Relaxed structures: CaPtSiGe2

Films of CaPtSiGe2 with (100) faces were cut to different thicknesses. Each has the bulk's composition, and bare surfaces. Indices refer to the conventional cell of the ordered crystal (I4mm). The in-plane lattice was held at the bulk's, and all atoms relaxed.

CaPtSiGe2 (I4mm), relaxed in PBEsol:
{"group": "I4mm", "cell": {"a": 4.358, "c": 9.879}, "sites": [["Ca", "2a", 0, 0, 0.0008], ["Ge", "4b", 0, 0.5, 0.2587], ["Pt", "2a", 0, 0, 0.6351], ["Si", "2a", 0, 0, 0.4005]]}

The (100) surface of CaPtSiGe2 (I4mm), 4.4 Å film, relaxed in r2SCAN:
10
Lattice="9.9124 0 0 0 4.3784 0 0 0 15.1792" pbc="T T F"
Ge 7.567 0 6.115
Ge 2.507 0 6.484
Ca 4.91 2.189 6.599
Si 8.946 2.189 6.565
Pt 1.385 2.189 6.854
Pt 6.341 0 8.325
Si 3.989 0 8.615
Ca 9.866 0 8.58
Ge 7.463 2.189 8.695
Ge 2.611 2.189 9.065

The (100) surface of CaPtSiGe2 (I4mm), 4.4 Å film, relaxed in PBEsol:
10
Lattice="9.8787 0 0 0 4.3583 0 0 0 15.1792" pbc="T T F"
Ge 7.539 0 6.109
Ge 2.5 0 6.51
Si 8.924 2.179 6.54
Ca 4.883 2.179 6.634
Pt 1.383 2.179 6.862
Pt 6.322 0 8.317
Ca 9.823 0 8.545
Si 3.984 0 8.639
Ge 7.439 2.179 8.669
Ge 2.6 2.179 9.071

The (100) surface of CaPtSiGe2 (I4mm), 8.7 Å film, relaxed in r2SCAN:
20
Lattice="9.9124 0 0 0 4.3784 0 0 0 19.5375" pbc="T T F"
Ge 7.469 0 6.269
Ge 2.489 0 6.486
Si 8.899 2.189 6.484
Pt 1.311 2.189 6.694
Ca 4.962 2.189 6.705
Pt 6.344 0 8.621
Ge 7.578 2.189 8.637
Ca 0.013 0 8.679
Si 3.993 0 8.682
Ge 2.613 2.189 8.747
Ge 7.569 0 10.79
Ge 2.622 0 10.901
Pt 1.387 2.189 10.917
Ca 4.969 2.189 10.859
Si 8.949 2.189 10.855
Ca 0.006 0 12.833
Pt 6.268 0 12.844
Si 3.943 0 13.053
Ge 7.445 2.189 13.051
Ge 2.513 2.189 13.269

The (100) surface of CaPtSiGe2 (I4mm), 8.7 Å film, relaxed in PBEsol:
20
Lattice="9.8787 0 0 0 4.3583 0 0 0 19.5375" pbc="T T F"
Ge 7.453 0 6.297
Ge 2.486 0 6.499
Si 8.878 2.179 6.485
Pt 1.313 2.179 6.694
Ca 4.933 2.179 6.743
Pt 6.316 0 8.619
Ge 7.555 2.179 8.632
Ca 0.013 0 8.685
Si 3.974 0 8.694
Ge 2.596 2.179 8.755
Ge 7.535 0 10.782
Si 8.913 2.179 10.844
Ge 2.616 0 10.905
Pt 1.377 2.179 10.918
Ca 4.952 2.179 10.853
Pt 6.253 0 12.843
Ca 9.872 0 12.794
Ge 7.425 2.179 13.039
Si 3.938 0 13.053
Ge 2.514 2.179 13.241

The (100) surface of CaPtSiGe2 (I4mm), 13.1 Å film, relaxed in r2SCAN:
30
Lattice="9.9124 0 0 0 4.3784 0 0 0 23.8958" pbc="T T F"
Ge 7.472 0 6.28
Ge 2.446 0 6.539
Si 8.887 2.189 6.494
Pt 1.288 2.189 6.714
Ca 4.96 2.189 6.705
Pt 6.335 0 8.623
Si 3.998 0 8.66
Ca 9.898 0 8.719
Ge 2.626 2.189 8.742
Ge 7.54 2.189 8.656
Ge 7.538 0 10.823
Ge 2.587 0 10.887
Pt 1.367 2.189 10.888
Ca 5.008 2.189 10.86
Si 8.948 2.189 10.866
Ca 0.052 0 13.035
Si 3.992 0 13.03
Pt 6.323 0 13.008
Ge 7.544 2.189 13.009
Ge 2.582 2.189 13.073
Ge 2.583 0 15.24
Ge 7.582 0 15.154
Ca 4.942 2.189 15.176
Si 8.954 2.189 15.235
Pt 1.379 2.189 15.273
Ca 0.004 0 17.191
Pt 6.244 0 17.181
Si 3.931 0 17.402
Ge 7.403 2.189 17.357
Ge 2.515 2.189 17.615

The (100) surface of CaPtSiGe2 (I4mm), 13.1 Å film, relaxed in PBEsol:
30
Lattice="9.8787 0 0 0 4.3583 0 0 0 23.8958" pbc="T T F"
Ge 7.464 0 6.325
Ge 2.444 0 6.547
Si 8.864 2.179 6.494
Pt 1.291 2.179 6.716
Ca 4.936 2.179 6.751
Pt 6.31 0 8.634
Si 3.98 0 8.677
Ca 9.867 0 8.733
Ge 7.522 2.179 8.657
Ge 2.609 2.179 8.754
Ge 7.503 0 10.827
Ge 2.58 0 10.89
Pt 1.356 2.179 10.892
Ca 4.986 2.179 10.868
Si 8.912 2.179 10.857
Ca 0.047 0 13.028
Si 3.973 0 13.039
Pt 6.295 0 13.003
Ge 7.52 2.179 13.005
Ge 2.564 2.179 13.069
Ge 7.548 0 15.141
Ge 2.583 0 15.238
Ca 4.927 2.179 15.163
Si 8.92 2.179 15.219
Pt 1.37 2.179 15.262
Ca 9.875 0 17.145
Pt 6.23 0 17.18
Ge 7.383 2.179 17.349
Si 3.925 0 17.402
Ge 2.524 2.179 17.571

The (100) surface of CaPtSiGe2 (I4mm), 17.4 Å film, relaxed in r2SCAN:
40
Lattice="9.9124 0 0 0 4.3784 0 0 0 28.2541" pbc="T T F"
Ge 7.503 0 6.308
Ge 2.461 0 6.505
Si 8.89 2.189 6.471
Pt 1.299 2.189 6.684
Ca 4.968 2.189 6.692
Si 3.99 0 8.632
Pt 6.331 0 8.635
Ge 7.537 2.189 8.637
Ca 9.903 0 8.688
Ge 2.621 2.189 8.722
Ge 7.543 0 10.835
Ca 4.995 2.189 10.847
Si 8.941 2.189 10.828
Ge 2.572 0 10.861
Pt 1.358 2.189 10.869
Si 3.964 0 13.02
Pt 6.29 0 13.004
Ge 7.516 2.189 13.014
Ca 0.018 0 13.062
Ge 2.556 2.189 13.062
Ge 2.559 0 15.24
Ge 7.513 0 15.192
Pt 1.334 2.189 15.25
Ca 4.974 2.189 15.192
Si 8.92 2.189 15.234
Ca 0.039 0 17.407
Si 3.985 0 17.426
Pt 6.314 0 17.385
Ge 2.587 2.189 17.419
Ge 7.528 2.189 17.393
Ge 7.577 0 19.532
Ge 2.581 0 19.617
Pt 1.375 2.189 19.619
Ca 4.947 2.189 19.566
Si 8.947 2.189 19.622
Ca 0.012 0 21.562
Pt 6.255 0 21.57
Ge 7.417 2.189 21.749
Si 3.934 0 21.783
Ge 2.547 2.189 21.946

The (100) surface of CaPtSiGe2 (I4mm), 17.4 Å film, relaxed in PBEsol:
40
Lattice="9.8787 0 0 0 4.3583 0 0 0 28.2541" pbc="T T F"
Ge 7.485 0 6.356
Ge 2.458 0 6.525
Si 8.87 2.179 6.487
Pt 1.302 2.179 6.701
Ca 4.941 2.179 6.75
Si 3.974 0 8.659
Pt 6.307 0 8.657
Ca 9.872 0 8.712
Ge 2.608 2.179 8.746
Ge 7.518 2.179 8.65
Ge 7.513 0 10.849
Si 8.906 2.179 10.834
Ge 2.564 0 10.869
Pt 1.348 2.179 10.885
Ca 4.977 2.179 10.862
Si 3.948 0 13.027
Pt 6.266 0 13.01
Ge 7.492 2.179 13.021
Ca 0.016 0 13.062
Ge 2.548 2.179 13.066
Ge 2.553 0 15.233
Ge 7.488 0 15.188
Pt 1.327 2.179 15.244
Ca 4.955 2.179 15.192
Si 8.888 2.179 15.227
Ca 0.038 0 17.392
Si 3.966 0 17.42
Pt 6.287 0 17.369
Ge 2.573 2.179 17.406
Ge 7.504 2.179 17.385
Ge 7.547 0 19.508
Ca 4.933 2.179 19.542
Ge 2.579 0 19.604
Pt 1.368 2.179 19.597
Si 8.913 2.179 19.595
Ca 0.001 0 21.504
Pt 6.242 0 21.553
Ge 7.397 2.179 21.729
Si 3.931 0 21.768
Ge 2.545 2.179 21.898
